Relaxed structures: La14AlSn

One point defect at a time was put into La14AlSn: La vacancy (site 2 of 5); He interstitial. The perfect cell has 32 atoms. Its lattice was held, and the atoms relaxed.

La14AlSn (P4/mmm), relaxed in r2SCAN:
{"group": "P4/mmm", "cell": {"a": 7.198, "c": 10.55}, "sites": [["Al", "1b", 0, 0, 0.5], ["La", "1a", 0, 0, 0], ["La", "1c", 0.5, 0.5, 0], ["La", "2e", 0, 0.5, 0.5], ["La", "2f", 0, 0.5, 0], ["La", "8r", 0.247, 0.247, 0.2633], ["Sn", "1d", 0.5, 0.5, 0.5]]}

La14AlSn (P4/mmm), relaxed in PBEsol:
{"group": "P4/mmm", "cell": {"a": 7.07, "c": 10.154}, "sites": [["Al", "1b", 0, 0, 0.5], ["La", "1a", 0, 0, 0], ["La", "1c", 0.5, 0.5, 0], ["La", "2e", 0, 0.5, 0.5], ["La", "2f", 0, 0.5, 0], ["La", "8r", 0.2478, 0.2478, 0.2598], ["Sn", "1d", 0.5, 0.5, 0.5]]}

A neutral La vacancy (site 2 of 5) in La14AlSn (P4/mmm), 32-atom cell, relaxed in r2SCAN:
{"group": "I4/mmm", "cell": {"a": 10.18, "c": 21.1}, "sites": [["Al", "4d", 0, 0.5, 0.25], ["La", "2a", 0, 0, 0], ["La", "4c", 0, 0.5, 0], ["La", "8f", 0.25, 0.25, 0.25], ["La", "8h", 0.2287, 0.2287, 0.5], ["La", "16n", 0, 0.2525, 0.1312], ["La", "16n", 0, 0.2627, 0.3665], ["Sn", "4e", 0, 0, 0.2512]]}

A neutral La vacancy (site 2 of 5) in La14AlSn (P4/mmm), 32-atom cell, relaxed in PBEsol:
{"group": "I4/mmm", "cell": {"a": 9.999, "c": 20.309}, "sites": [["Al", "4d", 0, 0.5, 0.25], ["La", "2a", 0, 0, 0], ["La", "4c", 0, 0.5, 0], ["La", "8f", 0.25, 0.25, 0.25], ["La", "8h", 0.2381, 0.2381, 0.5], ["La", "16n", 0, 0.253, 0.1306], ["La", "16n", 0, 0.2561, 0.3697], ["Sn", "4e", 0, 0, 0.2513]]}

A neutral He interstitial in La14AlSn (P4/mmm), 32-atom cell, relaxed in r2SCAN:
{"group": "I4mm", "cell": {"a": 10.18, "c": 21.1}, "sites": [["Al", "4b", 0, 0.5, 0.2486], ["He", "2a", 0, 0, 0.8882], ["La", "2a", 0, 0, 0.0088], ["La", "2a", 0, 0, 0.499], ["La", "4b", 0, 0.5, 0.4921], ["La", "8c", 0.2429, 0.2429, 0.7511], ["La", "8c", 0.2495, 0.2495, 0.9991], ["La", "8d", 0, 0.2443, 0.1342], ["La", "8d", 0, 0.2515, 0.3688], ["La", "8d", 0, 0.2555, 0.6308], ["La", "8d", 0, 0.2713, 0.8665], ["Sn", "2a", 0, 0, 0.2517], ["Sn", "2a", 0, 0, 0.7435]]}

A neutral He interstitial in La14AlSn (P4/mmm), 32-atom cell, relaxed in PBEsol:
{"group": "I4mm", "cell": {"a": 9.999, "c": 20.309}, "sites": [["Al", "4b", 0, 0.5, 0.2485], ["He", "2a", 0, 0, 0.8877], ["La", "2a", 0, 0, 0.0097], ["La", "2a", 0, 0, 0.4994], ["La", "4b", 0, 0.5, 0.4993], ["La", "8c", 0.2456, 0.2456, 0.7502], ["La", "8c", 0.2491, 0.2491, 0.9985], ["La", "8d", 0, 0.2487, 0.1311], ["La", "8d", 0, 0.2515, 0.3701], ["La", "8d", 0, 0.2552, 0.6289], ["La", "8d", 0, 0.2675, 0.8684], ["Sn", "2a", 0, 0, 0.2507], ["Sn", "2a", 0, 0, 0.7433]]}
